Trigonal WPtTe4 from first principles

WPtTe4 was built from CrPtTe4 (P-3m1; itself made from PtTe2 by substitution) by replacing Cr by W.

Structure relaxed by PBEsol in the program VASP. Relaxed separately: the machine-learned potential PET-OMat-S.

Computing times, on virtual CPUs of a shared server
Method | k-points | One run
PBEsol (VASP) | 11×11×4 | 2.5 min on 1 CPU
SCAN (VASP) | 11×11×4 | 6.1 min on 2 CPUs
PET-OMat-S | n/a | under 1 s on 1 CPU
One run is the wall time to compute the 6-atom cell from scratch, at fixed geometry with those k-points, plus any analysis of its bands, orbitals and charges, which differs between methods.

A machine-learned potential finds that this structure, once disturbed, distorts and gains at least 96 meV per atom.

Property | Method and value
Formation energy (eV/atom) | PBEsol gives −0.055, PET-OMat-S gives −0.080
Volume per atom (Å³) | PBEsol gives 25.02, PET-OMat-S gives 28.32
Bulk modulus (GPa) | PET-OMat-S gives 20

It has no band gap in PBEsol.

At 0 K, PET-OMat-S finds it unstable, with imaginary vibration in a supercell of 24 atoms (down to 148i cm⁻¹).

The crystal is trigonal (P-3m1). Its primitive cell in fractional coordinates:
a, b, c = 3.848, 3.848, 11.707 Å; α, β, γ = 90°, 90°, 120°
W 0 0 0
Te 0.6667 0.3333 0.3766
Te 0.3333 0.6667 0.1398
Te 0.6667 0.3333 0.8602
Te 0.3333 0.6667 0.6234
Pt 0 0 0.5